Relaxed structures: SrCaPt3O8

A uniaxial stress strained SrCaPt3O8 along [11-20]. Positive strain is tensile. The atoms and the rest of the lattice relaxed, so that the only stress is the imposed one.

SrCaPt3O8 (R3m), -0.8% uniaxial strain along [11-20], relaxed in PBE (GPAW):
{"group": "Cm", "cell": {"a": 11.03, "b": 6.299, "c": 6.44, "beta": 124.98}, "sites": [["Ca", "2a", 0.1436, 0, 0.4324], ["O", "2a", 0.1066, 0.5, 0.8222], ["O", "2a", 0.1201, 0, 0.7913], ["O", "2a", 0.3867, 0.5, 0.2061], ["O", "2a", 0.3946, 0, 0.1813], ["O", "4b", 0.1594, 0.2717, 0.2038], ["O", "4b", 0.3358, 0.217, 0.7935], ["Pt", "2a", 0.4998, 0, 0.0011], ["Pt", "4b", 0.2507, 0.2492, 0.0012], ["Sr", "2a", 0.3569, 0.5, 0.5687]]}

SrCaPt3O8 (R3m), -1.6% uniaxial strain along [11-20], relaxed in PBE (GPAW):
{"group": "Cm", "cell": {"a": 11.063, "b": 6.248, "c": 6.465, "beta": 125.09}, "sites": [["Ca", "2a", 0.1432, 0, 0.4329], ["O", "2a", 0.1057, 0.5, 0.8219], ["O", "2a", 0.1197, 0, 0.7897], ["O", "2a", 0.3872, 0.5, 0.2077], ["O", "2a", 0.3955, 0, 0.1815], ["O", "4b", 0.1598, 0.2707, 0.2033], ["O", "4b", 0.3354, 0.2182, 0.7942], ["Pt", "2a", 0.4997, 0, 0.001], ["Pt", "4b", 0.2507, 0.2492, 0.0012], ["Sr", "2a", 0.3574, 0.5, 0.5679]]}

SrCaPt3O8 (R3m), -2.4% uniaxial strain along [11-20], relaxed in PBE (GPAW):
{"group": "Cm", "cell": {"a": 11.095, "b": 6.197, "c": 6.49, "beta": 125.18}, "sites": [["Ca", "2a", 0.1428, 0, 0.4334], ["O", "2a", 0.1047, 0.5, 0.8216], ["O", "2a", 0.1193, 0, 0.7881], ["O", "2a", 0.3877, 0.5, 0.2094], ["O", "2a", 0.3964, 0, 0.1818], ["O", "4b", 0.1601, 0.2696, 0.2028], ["O", "4b", 0.335, 0.2195, 0.7948], ["Pt", "2a", 0.4997, 0, 0.001], ["Pt", "4b", 0.2507, 0.2493, 0.0012], ["Sr", "2a", 0.3578, 0.5, 0.5671]]}

SrCaPt3O8 (R3m), -2.4% uniaxial strain along [11-20], other dimensions held, relaxed in PBE (GPAW):
{"group": "Cm", "cell": {"a": 10.998, "b": 6.197, "c": 6.414, "beta": 124.86}, "sites": [["Ca", "2a", 0.1434, 0, 0.434], ["O", "2a", 0.1049, 0.5, 0.8187], ["O", "2a", 0.119, 0, 0.7891], ["O", "2a", 0.3881, 0.5, 0.208], ["O", "2a", 0.3963, 0, 0.1849], ["O", "4b", 0.1596, 0.2701, 0.2044], ["O", "4b", 0.3354, 0.2185, 0.7931], ["Pt", "2a", 0.4997, 0, 0.0011], ["Pt", "4b", 0.2507, 0.2493, 0.0013], ["Sr", "2a", 0.3573, 0.5, 0.5667]]}
